Relaxed structures: Ga16GeAs15

A second Ge atom was put on As sites at different distances from the first, in Ge-doped GaAs. All runs used one cell of 32 atoms, in which the atoms and the lattice relaxed.

Ga16GeAs15 (I-43m), relaxed in PBEsol (GPAW):
{"group": "I-43m", "cell": {"a": 11.381}, "sites": [["As", "6b", 0, 0, 0.5], ["As", "24g", 0.0009, 0.2501, 0.7499], ["Ga", "8c", 0.123, 0.123, 0.877], ["Ga", "24g", 0.1247, 0.1247, 0.3744], ["Ge", "2a", 0, 0, 0]]}

Ga8GeAs7 (Fmm2), close pair, relaxed in PBEsol (GPAW):
{"group": "Fmm2", "cell": {"a": 15.915, "b": 16.13, "c": 11.506}, "sites": [["As", "8c", 0, 0.1255, 0.1269], ["As", "8c", 0, 0.1268, 0.622], ["As", "8d", 0.127, 0, 0.3754], ["As", "16e", 0.1251, 0.2496, 0.8734], ["As", "16e", 0.2496, 0.1258, 0.6246], ["Ga", "4a", 0, 0, 0.0056], ["Ga", "4a", 0, 0, 0.5014], ["Ga", "8b", 0.25, 0.25, 0.499], ["Ga", "8c", 0, 0.2486, 0.9985], ["Ga", "8d", 0.246, 0, 0.0029], ["Ga", "16e", 0.1238, 0.1238, 0.7507], ["Ga", "16e", 0.126, 0.1251, 0.2514], ["Ge", "8d", 0.1221, 0, 0.8715]]}

Ga8GeAs7 (P-4m2), far pair, relaxed in PBEsol (GPAW):
{"group": "P-4m2", "cell": {"a": 8.058, "c": 5.688}, "sites": [["As", "1c", 0.5, 0.5, 0.5], ["As", "2g", 0, 0.5, 0.4972], ["As", "4h", 0.2504, 0.2504, 0], ["Ga", "4j", 0, 0.2463, 0.2518], ["Ga", "4k", 0.2495, 0.5, 0.7488], ["Ge", "1d", 0, 0, 0.5]]}
